Relaxed structures from a DFT study of interstitial Na in BN (F-43m)

They can include metastable forms and reference structures, such as a clean host or a free molecule. Learned potentials proposed many of the starting structures, and made any amorphous part.

A periodic cell (B140N140Na, net moment 1 μB), relaxed in r2SCAN:
281
Lattice="0 -10.829 -7.2194 10.829 7.2194 0 7.2194 0 10.829" pbc="T T T"
N 0.902 -9.927 -6.323
N 2.704 -8.121 -6.321
N 9.928 -4.511 -6.324
B 3.607 -9.022 -5.42
B 1.802 -7.223 -5.419
B 5.415 -7.223 -5.423
B 7.225 -5.416 -5.421
B 9.028 -3.61 -5.42
B 10.829 -1.807 -5.419
N 2.703 -9.923 -4.516
N 0.901 -8.123 -4.514
N 4.508 -8.118 -4.518
N 2.707 -6.319 -4.516
N 6.324 -6.325 -4.52
N 4.542 -4.547 -4.539
N 8.129 -4.515 -4.519
N 6.328 -2.714 -4.515
N 9.929 -2.709 -4.515
B 3.691 -3.708 -3.68
B 1.801 -9.024 -3.613
B 3.609 -7.221 -3.613
B 7.224 -7.221 -3.617
B 1.797 -5.424 -3.616
B 5.442 -5.44 -3.608
B 9.029 -5.415 -3.615
B 7.234 -3.621 -3.611
B 10.83 -3.61 -3.613
B 5.437 -1.805 -3.6
B 9.027 -1.809 -3.611
B 10.825 -0.004 -3.612
N 2.702 -8.118 -2.71
N 6.31 -8.114 -2.717
N 4.517 -6.322 -2.709
N 8.132 -6.323 -2.714
N 6.357 -4.551 -2.705
N 2.712 -4.538 -2.701
N 9.93 -4.513 -2.71
N 4.659 -2.782 -2.679
N 8.13 -2.714 -2.708
N 11.73 -2.706 -2.709
N 6.324 -0.905 -2.699
N 9.926 -0.905 -2.707
N 8.12 0.9 -2.707
N 11.726 0.9 -2.706
Na 2.795 -2.42 -2.621
B 3.601 -9.019 -1.808
B 5.415 -7.22 -1.805
B 3.625 -5.437 -1.787
B 7.243 -5.435 -1.802
B 10.831 -5.415 -1.807
B 5.493 -3.664 -1.771
B 9.031 -3.616 -1.803
B 12.631 -3.608 -1.807
B 7.239 -1.814 -1.795
B 10.828 -1.808 -1.805
B 5.415 0.008 -1.809
B 9.02 -0.005 -1.804
B 12.629 -0.004 -1.803
B 7.218 1.806 -1.806
B 10.807 1.787 -1.807
B 1.734 -3.707 -1.724
B 4.09 -2.146 -1.325
N 4.5 -8.113 -0.905
N 8.11 -8.105 -0.917
N 2.703 -6.323 -0.894
N 6.322 -6.325 -0.901
N 9.93 -6.318 -0.906
N 4.534 -4.555 -0.878
N 8.139 -4.525 -0.897
N 11.731 -4.511 -0.904
N 6.381 -2.73 -0.877
N 9.929 -2.71 -0.901
N 13.532 -2.703 -0.905
N 0.907 -0.904 -0.918
N 8.128 -0.905 -0.897
N 11.728 -0.904 -0.901
N 6.321 0.906 -0.905
N 9.92 0.895 -0.902
N 8.121 2.708 -0.905
N 11.704 2.674 -0.874
N 9.917 4.514 -0.9
N 2.734 -2.78 -0.757
N 4.573 -0.86 -0.842
B 5.395 -9.006 -0.004
B 3.606 -7.222 0.008
B 7.215 -7.215 -0.001
B 5.426 -5.436 0.016
B 9.032 -5.421 0.002
B 12.633 -5.414 -0.002
B 7.251 -3.623 0.019
B 10.831 -3.612 0.001
B 14.433 -3.605 -0.003
B 1.811 -1.802 0.019
B 5.45 -1.834 0.036
B 9.029 -1.809 0.006
B 12.631 -1.806 0.001
B 3.604 0.009 -0.003
B 7.222 -0.003 0.004
B 10.826 -0.006 0.004
B 5.412 1.805 -0.007
B 9.02 1.805 -0.001
B 12.635 1.779 0.029
B 7.217 3.611 -0.006
B 10.812 3.615 0.015
B 9.021 5.418 -0.004
B 3.641 -3.663 0.078
N 6.294 -8.103 0.902
N 4.509 -6.325 0.916
N 8.123 -6.32 0.904
N 11.732 -6.317 0.899
N 2.709 -4.551 0.943
N 6.328 -4.523 0.916
N 9.932 -4.516 0.905
N 13.534 -4.51 0.9
N 8.138 -2.713 0.917
N 11.731 -2.708 0.903
N 15.332 -2.7 0.899
N 2.711 -0.901 0.905
N 6.342 -0.907 0.928
N 9.928 -0.905 0.906
N 13.532 -0.904 0.906
N 4.508 0.908 0.901
N 8.123 0.904 0.9
N 11.728 0.892 0.912
N 6.316 2.708 0.895
N 9.921 2.708 0.904
N 8.12 4.515 0.896
N 11.727 4.509 0.908
N 4.535 -2.728 0.965
B 7.192 -8.997 1.797
B 5.406 -7.217 1.813
B 9.022 -7.222 1.802
B 7.223 -5.421 1.812
B 10.831 -5.418 1.803
B 5.429 -3.622 1.835
B 9.032 -3.614 1.813
B 12.634 -3.61 1.804
B 16.235 -3.6 1.801
B 3.614 -1.81 1.819
B 7.233 -1.808 1.819
B 10.83 -1.807 1.808
B 14.435 -1.805 1.807
B 1.804 0.002 1.801
B 5.414 0.001 1.801
B 9.025 0.002 1.804
B 12.632 -0.009 1.815
B 7.216 1.807 1.796
B 10.827 1.805 1.807
B 14.439 1.783 1.832
B 9.02 3.615 1.8
B 12.632 3.601 1.816
B 10.828 5.418 1.801
N 6.309 -9.921 2.705
N 8.114 -8.115 2.707
N 6.316 -6.319 2.715
N 9.927 -6.32 2.704
N 4.515 -4.525 2.725
N 8.125 -4.516 2.712
N 11.733 -4.514 2.705
N 15.339 -4.509 2.702
N 6.324 -2.712 2.719
N 9.931 -2.708 2.712
N 13.536 -2.708 2.706
N 4.505 -0.898 2.704
N 8.126 -0.898 2.711
N 11.731 -0.906 2.71
N 15.337 -0.905 2.714
N 6.309 0.91 2.698
N 9.925 0.908 2.702
N 13.535 0.888 2.722
N 8.119 2.714 2.693
N 11.729 2.705 2.71
N 9.927 4.518 2.698
N 13.532 4.509 2.712
N 11.731 6.318 2.704
B 9.021 -9.024 3.599
B 7.218 -7.219 3.612
B 10.827 -7.226 3.6
B 5.415 -5.422 3.621
B 9.025 -5.419 3.607
B 12.636 -5.417 3.602
B 7.22 -3.612 3.612
B 10.833 -3.612 3.607
B 14.442 -3.609 3.605
B 5.401 -1.803 3.599
B 9.024 -1.799 3.608
B 12.636 -1.807 3.61
B 16.242 -1.807 3.611
B 3.603 0.005 3.604
B 7.208 0.011 3.594
B 10.829 0.006 3.606
B 14.436 -0.009 3.622
B 5.408 1.81 3.602
B 9.02 1.821 3.591
B 12.633 1.799 3.615
B 10.828 3.619 3.601
B 14.435 3.605 3.614
B 12.631 5.416 3.609
N 8.121 -6.317 4.514
N 11.732 -6.324 4.502
N 6.316 -4.514 4.518
N 9.928 -4.519 4.506
N 13.542 -4.514 4.504
N 4.505 -2.707 4.509
N 8.111 -2.702 4.504
N 11.739 -2.71 4.507
N 15.342 -2.709 4.511
N 6.287 -0.892 4.484
N 9.921 -0.887 4.502
N 13.534 -0.909 4.52
N 17.145 -0.904 4.514
N 4.5 0.911 4.504
N 8.106 0.93 4.481
N 11.729 0.904 4.509
N 15.34 0.896 4.52
N 9.927 2.727 4.488
N 13.534 2.704 4.514
N 11.731 4.515 4.508
N 13.533 6.321 4.509
B 7.218 -5.415 5.416
B 10.828 -5.434 5.393
B 5.405 -3.61 5.411
B 9.019 -3.606 5.398
B 12.654 -3.608 5.398
B 7.172 -1.791 5.369
B 10.832 -1.795 5.398
B 14.443 -1.809 5.415
B 5.395 0.012 5.401
B 12.626 -0.005 5.423
B 16.243 -0.004 5.418
B 9.01 0.054 5.365
B 7.207 1.823 5.401
B 10.822 1.831 5.388
B 14.434 1.8 5.418
B 9.027 3.614 5.404
B 12.633 3.612 5.413
B 14.433 5.417 5.41
N 8.02 -0.831 6.216
N 9.914 0.967 6.249
N 8.121 -4.507 6.318
N 6.301 -2.7 6.303
N 9.921 -2.697 6.251
N 11.719 -0.907 6.325
N 15.342 -0.906 6.32
N 6.284 0.931 6.3
N 13.533 0.898 6.32
N 17.144 0.901 6.319
N 11.732 2.714 6.309
N 15.336 2.705 6.316
N 13.535 4.515 6.314
N 15.332 6.324 6.31
B 8.878 -1.592 7.075
B 7.199 -3.604 7.211
B 14.438 -0.002 7.223
B 7.167 0.056 7.203
B 10.778 0.054 7.188
B 9.004 1.829 7.197
B 12.627 1.804 7.216
B 16.237 1.802 7.219
B 10.829 3.609 7.214
B 14.435 3.61 7.217
B 16.233 5.423 7.212
N 9.73 -0.636 7.925
N 8.054 -2.694 8.113
N 6.301 -0.885 8.111
N 11.723 0.909 8.114
N 8.053 0.969 8.107
N 9.92 2.711 8.113
N 13.535 2.708 8.118
N 17.137 2.703 8.12
N 15.338 4.515 8.117
B 7.199 -1.792 9.023
B 8.991 0.056 8.971
B 10.823 1.804 9.015
B 12.632 3.608 9.019
B 16.238 3.611 9.023
B 14.437 5.416 9.02
N 9.919 0.91 9.915
N 11.73 2.706 9.92
N 13.536 4.512 9.921
B 7.223 0 10.817

A periodic cell (B64N64Na, charge +1), relaxed in HSE06:
129
Lattice="-7.2194 0 7.2194 0 7.2194 7.2194 -7.2194 7.2194 0" pbc="T T T"
B -0.002 0.003 0.003
B -1.803 1.804 0.003
B -3.6 3.602 0.033
B -5.425 5.426 0.032
B -1.804 0.003 1.804
B -3.606 1.807 1.806
B -0.002 1.805 1.804
B -5.415 3.611 1.811
B -1.806 3.607 1.806
B -7.219 5.42 1.806
B -3.61 5.417 1.811
B -5.418 7.22 1.806
N -2.708 2.709 2.705
N -4.512 4.514 2.706
N -6.317 6.319 2.705
N -8.122 8.123 2.705
B -3.601 0.034 3.601
B -5.415 1.813 3.61
B -1.806 1.807 3.606
B -7.214 3.611 3.61
B -3.61 3.611 3.61
B -0.032 3.602 3.601
B -8.993 5.425 3.601
B -5.415 5.416 3.61
B -1.811 5.417 3.61
B -7.219 7.22 3.606
B -3.609 7.215 3.61
B -5.424 8.994 3.601
N -4.512 2.709 4.51
N -6.317 4.514 4.51
N -2.708 4.514 4.51
N -8.113 6.326 4.51
N -4.512 6.318 4.51
N -9.919 8.133 4.51
N -6.324 8.115 4.51
N -8.131 9.921 4.51
B -5.425 0.034 5.425
B -7.219 1.807 5.419
B -3.61 1.812 5.415
B -8.992 3.601 5.425
B -5.415 3.611 5.415
B -1.811 3.611 5.415
B -7.214 5.416 5.415
B -3.61 5.416 5.415
B -0.032 5.426 5.424
B -9.001 7.244 5.409
B -5.415 7.215 5.415
B -1.806 7.22 5.419
B -7.242 9.003 5.409
B -3.6 8.994 5.425
B -10.706 5.537 5.54
B -5.537 10.709 5.54
N -6.317 2.708 6.316
N -8.112 4.513 6.323
N -4.512 4.514 6.315
N -6.316 6.318 6.315
N -2.708 6.319 6.316
N -11.732 8.133 6.323
N -8.122 8.124 6.316
N -4.512 8.114 6.323
N -9.927 9.929 6.315
N -8.131 11.734 6.323
N -9.88 6.364 6.361
N -6.363 9.883 6.361
B -5.418 1.807 7.22
B -7.219 3.607 7.22
B -3.61 3.611 7.214
B -9.001 5.41 7.243
B -5.415 5.417 7.214
B -1.806 5.42 7.219
B -10.835 7.244 7.243
B -7.217 7.218 7.216
B -3.606 7.22 7.22
B -9.027 9.029 7.216
B -5.408 9.003 7.243
B -7.243 10.837 7.243
N -8.122 2.707 8.121
N -9.919 4.513 8.129
N -6.325 4.513 8.111
N -11.732 6.326 8.129
N -8.122 6.32 8.12
N -4.512 6.326 8.111
N -13.538 8.123 8.121
N -9.926 8.124 8.12
N -6.318 8.124 8.12
N -2.706 8.123 8.121
N -11.732 9.921 8.111
N -8.122 9.928 8.12
N -4.512 9.921 8.129
N -9.919 11.733 8.111
N -6.325 11.733 8.129
N -8.122 13.539 8.121
B -5.424 3.602 8.993
B -7.243 5.41 9.001
B -3.601 5.425 8.993
B -9.027 7.218 9.027
B -5.409 7.245 9.001
B -10.835 9.003 9.001
B -7.217 9.029 9.027
B -9.002 10.836 9.002
N -11.732 11.733 9.826
N -8.131 4.514 9.917
N -9.927 6.318 9.925
N -6.364 6.365 9.878
N -11.732 8.114 9.917
N -8.122 8.123 9.924
N -4.513 8.133 9.917
N -13.536 9.929 9.926
N -9.88 9.882 9.879
N -6.317 9.929 9.925
N -8.113 11.733 9.918
N -9.928 13.537 9.926
B -5.54 5.542 10.705
B -10.704 10.703 10.708
B -7.243 7.245 10.836
B -9.001 9.002 10.836
N -8.132 6.327 11.73
N -9.919 8.114 11.731
N -6.325 8.133 11.73
N -11.729 9.829 11.73
N -8.113 9.92 11.731
N -13.636 11.735 11.73
Na -11.732 11.734 11.728
N -9.828 11.731 11.731
N -11.734 13.638 11.73
N -8.122 8.123 13.537
N -9.927 9.928 13.535
N -13.537 13.538 13.535
N -11.732 11.733 13.633

A periodic cell (B64N64Na, net moment 1 μB), relaxed in HSE06:
129
Lattice="-7.2194 0 7.2194 0 7.2194 7.2194 -7.2194 7.2194 0" pbc="T T T"
B -1.792 1.782 0.013
B -5.409 5.418 0.018
B -3.58 3.566 0.065
B -1.796 3.6 1.829
B -3.605 5.41 1.819
B -5.415 7.217 1.804
B -7.218 9.017 1.807
N -2.707 2.702 2.712
N -4.516 4.512 2.707
N -6.317 6.316 2.705
N -8.123 8.116 2.709
B -1.815 1.798 3.611
B -3.613 3.607 3.609
B -0.016 3.611 3.606
B -9.007 5.418 3.616
B -5.416 5.413 3.608
B -1.81 5.418 3.608
B -7.221 7.217 3.609
B -3.611 7.219 3.609
B -5.421 9.015 3.603
N -4.519 2.709 4.503
N -6.316 4.512 4.507
N -2.711 4.515 4.508
N -8.118 6.318 4.514
N -4.514 6.319 4.509
N -9.939 8.124 4.503
N -6.32 8.121 4.51
N -8.131 9.923 4.509
B -3.618 1.802 5.406
B -8.96 3.567 5.444
B -5.415 3.607 5.412
B -1.813 3.61 5.412
B -7.206 5.41 5.419
B -3.612 5.416 5.413
B -0.018 5.425 5.416
B -9.033 7.224 5.405
B -5.416 7.219 5.414
B -1.805 7.221 5.417
B -7.241 9.01 5.408
B -3.595 9.007 5.43
B -5.486 10.739 5.489
B -10.361 5.076 5.885
N -6.311 2.702 6.316
N -8.066 4.496 6.333
N -4.515 4.514 6.312
N -6.317 6.322 6.313
N -2.71 6.319 6.313
N -11.739 8.124 6.303
N -8.133 8.124 6.306
N -4.514 8.121 6.316
N -9.934 9.929 6.309
N -6.347 9.902 6.334
N -8.132 11.735 6.316
N -9.876 6.359 6.366
B -5.413 1.798 7.21
B -7.196 3.6 7.229
B -3.613 3.61 7.212
B -9.005 5.386 7.239
B -5.416 5.418 7.215
B -1.808 5.417 7.217
B -10.839 7.223 7.211
B -7.23 7.221 7.208
B -3.608 7.221 7.22
B -9.036 9.027 7.208
B -5.415 9.016 7.229
B -7.237 10.839 7.226
N -8.113 2.699 8.13
N -6.317 4.515 8.118
N -11.728 6.318 8.124
N -8.125 6.319 8.117
N -4.519 6.33 8.109
N -13.533 8.116 8.119
N -9.937 8.124 8.11
N -6.333 8.138 8.098
N -2.705 8.113 8.126
N -11.733 9.922 8.111
N -8.131 9.934 8.111
N -4.513 9.909 8.136
N -9.927 11.734 8.11
N -6.324 11.733 8.122
N -8.122 13.533 8.12
N -9.909 4.495 8.176
B -5.418 3.611 9.009
B -7.251 5.421 8.993
B -3.609 5.425 9.007
B -9.036 7.221 9.014
B -5.428 7.263 8.984
B -10.836 9.01 9.003
B -7.23 9.038 9.014
B -3.614 9.029 9.019
B -9.018 10.839 9.007
B -5.419 10.83 9.024
B -7.221 12.634 9.023
B -9.029 14.431 9.032
N -6.41 6.382 9.833
N -8.124 4.515 9.926
N -9.929 6.322 9.925
N -11.732 8.121 9.922
N -8.144 8.138 9.91
N -4.525 8.172 9.871
N -13.535 9.928 9.927
N -9.908 9.902 9.895
N -6.329 9.939 9.913
N -11.738 11.742 9.86
N -8.121 11.733 9.919
N -9.939 13.531 9.932
B -5.557 5.616 10.69
B -7.261 7.263 10.818
B -3.661 7.266 10.801
B -9.015 9.016 10.83
B -5.432 9.041 10.812
B -10.755 10.738 10.757
B -7.22 10.83 10.826
N -11.925 13.791 11.538
N -8.133 6.33 11.724
N -9.926 8.121 11.729
N -6.372 8.173 11.718
N -11.728 9.903 11.734
N -8.106 9.91 11.73
N -13.601 11.743 11.724
N -9.789 11.665 11.754
Na -11.648 12.012 11.813
B -5.443 7.266 12.583
B -7.225 9.03 12.63
N -8.116 8.113 13.537
N -13.53 13.531 13.522
N -9.907 9.888 13.556
N -11.708 11.665 13.673
B -14.432 14.431 14.435

A periodic cell (B64N64Na, charge -1), relaxed in HSE06:
129
Lattice="-7.2194 0 7.2194 0 7.2194 7.2194 -7.2194 7.2194 0" pbc="T T T"
B -1.792 1.781 0.014
B -5.404 5.412 0.019
B -3.582 3.562 0.071
B -1.796 3.603 1.837
B -7.219 5.413 1.806
B -3.596 5.404 1.818
B -9.029 7.212 1.817
B -7.216 9.021 1.809
N -2.705 2.7 2.716
N -4.517 4.512 2.71
N -6.316 6.316 2.706
N -8.121 8.118 2.711
B -1.816 1.802 3.612
B -3.612 3.608 3.609
B -0.013 3.62 3.606
B -9.006 5.413 3.621
B -5.415 5.411 3.609
B -7.223 7.215 3.615
B -5.418 9.018 3.607
N -4.519 2.715 4.504
N -6.313 4.513 4.506
N -2.709 4.517 4.509
N -8.12 6.317 4.518
N -4.513 6.319 4.51
N -9.939 8.139 4.496
N -6.32 8.122 4.512
N -8.128 9.928 4.51
B -3.619 1.807 5.405
B -8.954 3.563 5.442
B -5.416 3.608 5.413
B -1.811 3.613 5.412
B -7.206 5.406 5.429
B -3.611 5.417 5.414
B -0.012 5.428 5.415
B -9.046 7.233 5.412
B -5.419 7.217 5.419
B -7.242 9.012 5.414
B -3.593 9.004 5.432
B -5.476 10.749 5.496
B -10.322 5.05 5.924
N -6.307 2.7 6.319
N -8.033 4.458 6.31
N -4.514 4.517 6.314
N -6.318 6.322 6.316
N -2.708 6.32 6.315
N -9.922 6.42 6.319
N -11.747 8.138 6.303
N -8.133 8.132 6.307
N -4.514 8.119 6.318
N -9.934 9.935 6.309
N -6.348 9.903 6.335
N -8.13 11.738 6.316
B -9.207 5.153 7.038
B -5.412 1.802 7.208
B -7.189 3.604 7.228
B -3.613 3.613 7.214
B -5.422 5.421 7.218
B -1.805 5.419 7.219
B -14.427 7.212 7.215
B -10.832 7.232 7.198
B -7.25 7.211 7.23
B -3.609 7.221 7.223
B -9.035 9.025 7.209
B -5.417 9.015 7.234
B -7.235 10.838 7.228
N -8.11 2.698 8.133
N -6.316 4.52 8.121
N -11.724 6.316 8.121
N -4.519 6.331 8.112
N -8.1 6.364 8.141
N -13.531 8.117 8.121
N -9.935 8.131 8.109
N -6.327 8.146 8.101
N -2.703 8.112 8.129
N -11.733 9.927 8.114
N -8.13 9.935 8.113
N -4.52 9.898 8.138
N -9.926 11.738 8.113
N -6.324 11.733 8.126
N -8.12 13.535 8.122
N -9.932 4.455 8.211
B -5.418 3.62 9.012
B -3.61 5.428 9.012
B -7.269 5.451 8.975
B -12.628 7.215 9.021
B -9.014 7.21 8.993
B -5.432 7.267 8.988
B -10.829 9.012 9.002
B -7.228 9.035 9.017
B -3.615 9.031 9.019
B -9.016 10.838 9.009
B -5.416 10.825 9.025
N -6.403 6.384 9.84
N -8.121 4.52 9.927
N -9.926 6.321 9.924
N -11.73 8.123 9.922
N -8.143 8.145 9.916
N -4.522 8.177 9.871
N -13.532 9.932 9.93
N -9.907 9.904 9.895
N -6.327 9.941 9.916
N -11.736 11.747 9.873
N -8.117 11.733 9.919
N -9.938 13.533 9.934
B -5.552 5.619 10.694
B -9.026 5.421 10.822
B -10.825 7.217 10.824
B -7.257 7.267 10.813
B -3.662 7.276 10.801
B -9.01 9.015 10.827
B -5.432 9.043 10.813
B -10.747 10.749 10.768
B -7.219 10.826 10.829
N -11.935 13.81 11.528
N -8.13 6.331 11.724
N -9.924 8.119 11.728
N -6.373 8.177 11.721
N -11.724 9.91 11.737
N -8.105 9.9 11.723
N -13.589 11.749 11.725
N -9.782 11.652 11.739
Na -11.622 12.054 11.841
B -9.021 7.222 12.635
B -5.443 7.275 12.583
B -7.226 9.032 12.629
N -8.113 8.112 13.539
N -13.527 13.533 13.523
N -9.906 9.871 13.557
N -11.723 11.65 13.68

A periodic cell (B64N64Na, charge +1), relaxed in DD-RSH-CAM:
129
Lattice="-7.2194 0 7.2194 0 7.2194 7.2194 -7.2194 7.2194 0" pbc="T T T"
B -0.002 0.003 0.003
B -1.803 1.804 0.003
B -3.6 3.602 0.033
B -5.425 5.426 0.032
B -1.804 0.003 1.804
B -3.606 1.807 1.806
B -0.002 1.805 1.804
B -5.415 3.611 1.811
B -1.806 3.607 1.806
B -7.219 5.42 1.806
B -3.61 5.417 1.811
B -5.418 7.22 1.806
N -2.708 2.709 2.705
N -4.512 4.514 2.706
N -6.317 6.319 2.705
N -8.122 8.123 2.705
B -3.601 0.034 3.601
B -5.415 1.813 3.61
B -1.806 1.807 3.606
B -7.214 3.611 3.61
B -3.61 3.611 3.61
B -0.032 3.602 3.601
B -8.993 5.425 3.601
B -5.415 5.416 3.61
B -1.811 5.417 3.61
B -7.219 7.22 3.606
B -3.609 7.215 3.61
B -5.424 8.994 3.601
N -4.512 2.709 4.51
N -6.317 4.514 4.51
N -2.708 4.514 4.51
N -8.113 6.326 4.51
N -4.512 6.318 4.51
N -9.919 8.133 4.51
N -6.324 8.115 4.51
N -8.131 9.921 4.51
B -5.425 0.034 5.425
B -7.219 1.807 5.419
B -3.61 1.812 5.415
B -8.992 3.601 5.425
B -5.415 3.611 5.415
B -1.811 3.611 5.415
B -7.214 5.416 5.415
B -3.61 5.416 5.415
B -0.032 5.426 5.424
B -9.001 7.244 5.409
B -5.415 7.215 5.415
B -1.806 7.22 5.419
B -7.242 9.003 5.409
B -3.6 8.994 5.425
B -10.706 5.537 5.54
B -5.537 10.709 5.54
N -6.317 2.708 6.316
N -8.112 4.513 6.323
N -4.512 4.514 6.315
N -6.316 6.318 6.315
N -2.708 6.319 6.316
N -11.732 8.133 6.323
N -8.122 8.124 6.316
N -4.512 8.114 6.323
N -9.927 9.929 6.315
N -8.131 11.734 6.323
N -9.88 6.364 6.361
N -6.363 9.883 6.361
B -5.418 1.807 7.22
B -7.219 3.607 7.22
B -3.61 3.611 7.214
B -9.001 5.41 7.243
B -5.415 5.417 7.214
B -1.806 5.42 7.219
B -10.835 7.244 7.243
B -7.217 7.218 7.216
B -3.606 7.22 7.22
B -9.027 9.029 7.216
B -5.408 9.003 7.243
B -7.243 10.837 7.243
N -8.122 2.707 8.121
N -9.919 4.513 8.129
N -6.325 4.513 8.111
N -11.732 6.326 8.129
N -8.122 6.32 8.12
N -4.512 6.326 8.111
N -13.538 8.123 8.121
N -9.926 8.124 8.12
N -6.318 8.124 8.12
N -2.706 8.123 8.121
N -11.732 9.921 8.111
N -8.122 9.928 8.12
N -4.512 9.921 8.129
N -9.919 11.733 8.111
N -6.325 11.733 8.129
N -8.122 13.539 8.121
B -5.424 3.602 8.993
B -7.243 5.41 9.001
B -3.601 5.425 8.993
B -9.027 7.218 9.027
B -5.409 7.245 9.001
B -10.835 9.003 9.001
B -7.217 9.029 9.027
B -9.002 10.836 9.002
N -11.732 11.733 9.826
N -8.131 4.514 9.917
N -9.927 6.318 9.925
N -6.364 6.365 9.878
N -11.732 8.114 9.917
N -8.122 8.123 9.924
N -4.513 8.133 9.917
N -13.536 9.929 9.926
N -9.88 9.882 9.879
N -6.317 9.929 9.925
N -8.113 11.733 9.918
N -9.928 13.537 9.926
B -5.54 5.542 10.705
B -10.704 10.703 10.708
B -7.243 7.245 10.836
B -9.001 9.002 10.836
N -8.132 6.327 11.73
N -9.919 8.114 11.731
N -6.325 8.133 11.73
N -11.729 9.829 11.73
N -8.113 9.92 11.731
N -13.636 11.735 11.73
Na -11.732 11.734 11.728
N -9.828 11.731 11.731
N -11.734 13.638 11.73
N -8.122 8.123 13.537
N -9.927 9.928 13.535
N -13.537 13.538 13.535
N -11.732 11.733 13.633

A periodic cell (B64N64Na, net moment 1 μB), relaxed in DD-RSH-CAM:
129
Lattice="-7.2194 0 7.2194 0 7.2194 7.2194 -7.2194 7.2194 0" pbc="T T T"
B -1.793 1.782 0.013
B -5.408 5.417 0.018
B -3.581 3.568 0.064
B -1.797 3.601 1.829
B -3.605 5.41 1.819
B -5.415 7.217 1.803
B -7.218 9.018 1.807
N -2.707 2.703 2.712
N -4.516 4.512 2.707
N -6.317 6.316 2.705
N -8.123 8.116 2.709
B -1.815 1.798 3.612
B -3.613 3.607 3.609
B -0.016 3.612 3.607
B -9.007 5.418 3.617
B -5.416 5.413 3.609
B -1.81 5.418 3.609
B -7.222 7.217 3.609
B -3.611 7.219 3.609
B -5.421 9.015 3.603
N -4.519 2.709 4.504
N -6.316 4.512 4.507
N -2.711 4.514 4.508
N -8.118 6.318 4.513
N -4.514 6.319 4.509
N -9.94 8.124 4.504
N -6.32 8.121 4.51
N -8.131 9.923 4.509
B -3.618 1.802 5.407
B -8.961 3.568 5.443
B -5.415 3.607 5.412
B -1.813 3.61 5.412
B -7.205 5.41 5.42
B -3.612 5.416 5.413
B -0.018 5.424 5.416
B -9.033 7.224 5.405
B -5.416 7.219 5.414
B -1.805 7.22 5.417
B -7.241 9.01 5.408
B -3.596 9.006 5.43
B -5.486 10.739 5.488
B -10.363 5.079 5.883
N -6.311 2.702 6.316
N -8.067 4.496 6.332
N -4.514 4.514 6.312
N -6.317 6.322 6.313
N -2.71 6.319 6.313
N -11.739 8.124 6.302
N -8.132 8.124 6.306
N -4.514 8.121 6.316
N -9.933 9.929 6.309
N -6.347 9.902 6.333
N -8.132 11.735 6.316
N -9.875 6.358 6.366
B -5.413 1.798 7.21
B -7.197 3.601 7.228
B -3.613 3.61 7.212
B -9.004 5.386 7.24
B -5.416 5.418 7.215
B -1.808 5.417 7.217
B -10.838 7.223 7.211
B -7.23 7.222 7.209
B -3.608 7.221 7.22
B -9.035 9.027 7.209
B -5.414 9.016 7.229
B -7.237 10.839 7.227
N -8.113 2.7 8.129
N -6.317 4.515 8.118
N -11.728 6.317 8.124
N -8.124 6.319 8.117
N -4.519 6.329 8.109
N -13.533 8.116 8.119
N -9.936 8.124 8.11
N -6.332 8.137 8.099
N -2.705 8.114 8.126
N -11.733 9.922 8.111
N -8.131 9.934 8.111
N -4.513 9.91 8.136
N -9.927 11.734 8.11
N -6.323 11.734 8.121
N -8.122 13.533 8.12
N -9.91 4.495 8.175
B -5.418 3.612 9.009
B -7.25 5.422 8.994
B -3.609 5.424 9.007
B -9.035 7.221 9.014
B -5.427 7.263 8.984
B -10.836 9.01 9.003
B -7.23 9.038 9.014
B -3.615 9.029 9.019
B -9.017 10.839 9.008
B -5.418 10.83 9.025
B -7.221 12.634 9.023
B -9.029 14.431 9.032
N -6.408 6.381 9.834
N -8.124 4.515 9.926
N -9.929 6.322 9.925
N -11.732 8.12 9.922
N -8.144 8.138 9.911
N -4.524 8.172 9.871
N -13.535 9.928 9.927
N -9.909 9.902 9.896
N -6.329 9.94 9.913
N -11.737 11.742 9.861
N -8.121 11.733 9.919
N -9.94 13.532 9.931
B -5.556 5.617 10.691
B -7.261 7.263 10.818
B -3.663 7.266 10.802
B -9.015 9.016 10.83
B -5.432 9.042 10.812
B -10.755 10.737 10.757
B -7.22 10.83 10.826
N -11.923 13.787 11.54
N -8.133 6.33 11.724
N -9.926 8.121 11.729
N -6.372 8.172 11.719
N -11.728 9.903 11.733
N -8.106 9.911 11.73
N -13.6 11.744 11.724
N -9.792 11.667 11.754
Na -11.65 12.007 11.811
B -5.442 7.265 12.582
B -7.225 9.03 12.629
N -8.117 8.114 13.537
N -13.53 13.531 13.522
N -9.907 9.888 13.555
N -11.708 11.666 13.67
B -14.432 14.431 14.435
